Relaxed structures: InAl3PAs3

One point defect at a time was put into InAl3PAs3: Al vacancy (site 1 of 3); As vacancy (site 2 of 3); Al-on-In antisite. The perfect cell has 32 atoms. Its lattice was held, and the atoms relaxed.

InAl3PAs3 (P3m1), relaxed in r2SCAN+D3(BJ)-ATM:
{"group": "P3m1", "cell": {"a": 4.024, "c": 13.295}, "sites": [["Al", "1b", "1/3", "2/3", 0.2557], ["Al", "1b", "1/3", "2/3", 0.7474], ["Al", "1c", "2/3", "1/3", 0.5011], ["As", "1b", "1/3", "2/3", 0.0723], ["As", "1b", "1/3", "2/3", 0.5623], ["As", "1c", "2/3", "1/3", 0.3162], ["In", "1c", "2/3", "1/3", 0.9925], ["P", "1c", "2/3", "1/3", 0.8006]]}

A neutral Al vacancy (site 1 of 3) in InAl3PAs3 (P3m1), 32-atom cell, spin-polarized, relaxed in r2SCAN:
{"group": "P3m1", "cell": {"a": 8.078, "c": 13.341}, "sites": [["Al", "1a", 0, 0, 0.7439], ["Al", "1b", "1/3", "2/3", 0.4979], ["Al", "3d", 0.326, 0.163, 0.4946], ["Al", "3d", 0.5, 0.0001, 0.2548], ["Al", "3d", 0.5002, 0.0004, 0.7418], ["As", "1a", 0, 0, 0.4262], ["As", "1a", 0, 0, 0.9295], ["As", "1b", "1/3", "2/3", 0.6833], ["As", "3d", 0.3319, 0.166, 0.682], ["As", "3d", 0.5001, 0.0001, 0.4393], ["As", "3d", 0.5005, 0.001, 0.9264], ["In", "1b", "1/3", "2/3", 0.0097], ["In", "3d", 0.3354, 0.1677, 0.0144], ["P", "1b", "1/3", "2/3", 0.2004], ["P", "3d", 0.3485, 0.1743, 0.2017]]}

A neutral Al vacancy (site 1 of 3) in InAl3PAs3 (P3m1), 32-atom cell, spin-polarized, relaxed in PBEsol:
{"group": "P3m1", "cell": {"a": 8.067, "c": 13.302}, "sites": [["Al", "1b", "1/3", "2/3", 0.7442], ["Al", "1c", "2/3", "1/3", 0.4973], ["Al", "3d", 0.1699, 0.3399, 0.4929], ["Al", "3d", 0.3304, 0.1652, 0.2516], ["Al", "3d", 0.3326, 0.1663, 0.7421], ["As", "1b", "1/3", "2/3", 0.4214], ["As", "1b", "1/3", "2/3", 0.9301], ["As", "1c", "2/3", "1/3", 0.6836], ["As", "3d", 0.1676, 0.3353, 0.6811], ["As", "3d", 0.3305, 0.1652, 0.9279], ["As", "3d", 0.3337, 0.1668, 0.4376], ["In", "1c", "2/3", "1/3", 0.0098], ["In", "3d", 0.1662, 0.3323, 0.018], ["P", "1c", "2/3", "1/3", 0.2002], ["P", "3d", 0.1664, 0.3327, 0.2053]]}

A neutral Al vacancy (site 1 of 3) in InAl3PAs3 (P3m1), 32-atom cell, spin-polarized, relaxed in r2SCAN+D3(BJ)-ATM:
{"group": "P3m1", "cell": {"a": 8.048, "c": 13.295}, "sites": [["Al", "1a", 0, 0, 0.7437], ["Al", "1b", "1/3", "2/3", 0.4979], ["Al", "3d", 0.3261, 0.1631, 0.4942], ["Al", "3d", 0.5002, 0.0004, 0.2545], ["Al", "3d", 0.5003, 0.0005, 0.7417], ["As", "1a", 0, 0, 0.4251], ["As", "1a", 0, 0, 0.9292], ["As", "1b", "1/3", "2/3", 0.6834], ["As", "3d", 0, 0.5, 0.4391], ["As", "3d", 0.3318, 0.1659, 0.6817], ["As", "3d", 0.5008, 0.0016, 0.9265], ["In", "1b", "1/3", "2/3", 0.0097], ["In", "3d", 0.3348, 0.1674, 0.0152], ["P", "1b", "1/3", "2/3", 0.2004], ["P", "3d", 0.3451, 0.1725, 0.2027]]}

A neutral As vacancy (site 2 of 3) in InAl3PAs3 (P3m1), 32-atom cell, spin-polarized, relaxed in r2SCAN:
{"group": "P3m1", "cell": {"a": 8.078, "c": 13.341}, "sites": [["Al", "1a", 0, 0, 0.5291], ["Al", "1c", "2/3", "1/3", 0.2508], ["Al", "1c", "2/3", "1/3", 0.7465], ["Al", "3d", 0.1634, 0.3269, 0.7361], ["Al", "3d", 0.1653, 0.3307, 0.2561], ["Al", "3d", 0.5002, 0.0003, 0.4975], ["As", "1c", "2/3", "1/3", 0.4356], ["As", "1c", "2/3", "1/3", 0.9301], ["As", "3d", 0.1623, 0.3247, 0.4438], ["As", "3d", 0.165, 0.3299, 0.9213], ["As", "3d", 0.5016, 0.0033, 0.6822], ["In", "1a", 0, 0, 0.0072], ["In", "3d", 0.0043, 0.5021, 0.0052], ["P", "1a", 0, 0, 0.1992], ["P", "3d", 0.0023, 0.5012, 0.1997]]}

A neutral As vacancy (site 2 of 3) in InAl3PAs3 (P3m1), 32-atom cell, spin-polarized, relaxed in PBEsol:
{"group": "P3m1", "cell": {"a": 8.067, "c": 13.302}, "sites": [["Al", "1a", 0, 0, 0.5348], ["Al", "1c", "2/3", "1/3", 0.2494], ["Al", "1c", "2/3", "1/3", 0.7471], ["Al", "3d", 0.1612, 0.3223, 0.7342], ["Al", "3d", 0.1651, 0.3303, 0.2564], ["Al", "3d", 0.5002, 0.0004, 0.497], ["As", "1c", "2/3", "1/3", 0.4346], ["As", "1c", "2/3", "1/3", 0.9315], ["As", "3d", 0.1611, 0.3221, 0.4449], ["As", "3d", 0.1645, 0.3291, 0.9204], ["As", "3d", 0.5017, 0.0034, 0.6822], ["In", "1a", 0, 0, 0.0078], ["In", "3d", 0.0055, 0.5027, 0.0051], ["P", "1a", 0, 0, 0.1993], ["P", "3d", 0.0031, 0.5015, 0.1996]]}

A neutral As vacancy (site 2 of 3) in InAl3PAs3 (P3m1), 32-atom cell, spin-polarized, relaxed in r2SCAN+D3(BJ)-ATM:
{"group": "P3m1", "cell": {"a": 8.048, "c": 13.295}, "sites": [["Al", "1a", 0, 0, 0.5316], ["Al", "1c", "2/3", "1/3", 0.2504], ["Al", "1c", "2/3", "1/3", 0.7466], ["Al", "3d", 0.1626, 0.3253, 0.7353], ["Al", "3d", 0.1653, 0.3305, 0.2565], ["Al", "3d", 0.5002, 0.0004, 0.4974], ["As", "1c", "2/3", "1/3", 0.4352], ["As", "1c", "2/3", "1/3", 0.9302], ["As", "3d", 0.1619, 0.3238, 0.4443], ["As", "3d", 0.1647, 0.3294, 0.9206], ["As", "3d", 0.5017, 0.0034, 0.6821], ["In", "1a", 0, 0, 0.0076], ["In", "3d", 0.0048, 0.5024, 0.0052], ["P", "1a", 0, 0, 0.1994], ["P", "3d", 0.0027, 0.5013, 0.1997]]}

A neutral Al-on-In antisite in InAl3PAs3 (P3m1), 32-atom cell, relaxed in r2SCAN:
{"group": "P3m1", "cell": {"a": 8.078, "c": 13.341}, "sites": [["Al", "1a", 0, 0, 0.0058], ["Al", "1a", 0, 0, 0.4988], ["Al", "1c", "2/3", "1/3", 0.253], ["Al", "1c", "2/3", "1/3", 0.7438], ["Al", "3d", 0.0011, 0.5006, 0.499], ["Al", "3d", 0.1657, 0.3314, 0.7474], ["Al", "3d", 0.1658, 0.3315, 0.25], ["As", "1a", 0, 0, 0.6839], ["As", "1c", "2/3", "1/3", 0.4388], ["As", "1c", "2/3", "1/3", 0.9271], ["As", "3d", 0.0019, 0.5009, 0.6852], ["As", "3d", 0.1589, 0.3178, 0.9326], ["As", "3d", 0.1661, 0.3323, 0.4362], ["In", "3d", 0.0003, 0.5001, 0.0068], ["P", "1a", 0, 0, 0.1882], ["P", "3d", 0.5002, 0.0004, 0.199]]}

A neutral Al-on-In antisite in InAl3PAs3 (P3m1), 32-atom cell, relaxed in PBEsol:
{"group": "P3m1", "cell": {"a": 8.067, "c": 13.302}, "sites": [["Al", "1a", 0, 0, 0.0067], ["Al", "1a", 0, 0, 0.4986], ["Al", "1c", "2/3", "1/3", 0.2524], ["Al", "1c", "2/3", "1/3", 0.7435], ["Al", "3d", 0.0013, 0.5006, 0.4987], ["Al", "3d", 0.1657, 0.3314, 0.7476], ["Al", "3d", 0.1658, 0.3315, 0.2494], ["As", "1a", 0, 0, 0.6841], ["As", "1c", "2/3", "1/3", 0.4387], ["As", "1c", "2/3", "1/3", 0.9274], ["As", "3d", 0.002, 0.501, 0.6852], ["As", "3d", 0.159, 0.3179, 0.9331], ["As", "3d", 0.1661, 0.3323, 0.4359], ["In", "3d", 0.0003, 0.5001, 0.0071], ["P", "1a", 0, 0, 0.1886], ["P", "3d", 0.5002, 0.0004, 0.199]]}

A neutral Al-on-In antisite in InAl3PAs3 (P3m1), 32-atom cell, relaxed in r2SCAN+D3(BJ)-ATM:
{"group": "P3m1", "cell": {"a": 8.048, "c": 13.295}, "sites": [["Al", "1a", 0, 0, 0.0059], ["Al", "1a", 0, 0, 0.4988], ["Al", "1c", "2/3", "1/3", 0.253], ["Al", "1c", "2/3", "1/3", 0.7436], ["Al", "3d", 0.0012, 0.5006, 0.499], ["Al", "3d", 0.1657, 0.3314, 0.7474], ["Al", "3d", 0.1657, 0.3314, 0.25], ["As", "1a", 0, 0, 0.6839], ["As", "1c", "2/3", "1/3", 0.4388], ["As", "1c", "2/3", "1/3", 0.9269], ["As", "3d", 0.0019, 0.501, 0.6852], ["As", "3d", 0.1589, 0.3177, 0.9325], ["As", "3d", 0.1661, 0.3323, 0.4362], ["In", "3d", 0.0003, 0.5002, 0.0069], ["P", "1a", 0, 0, 0.1882], ["P", "3d", 0.5002, 0.0004, 0.1991]]}
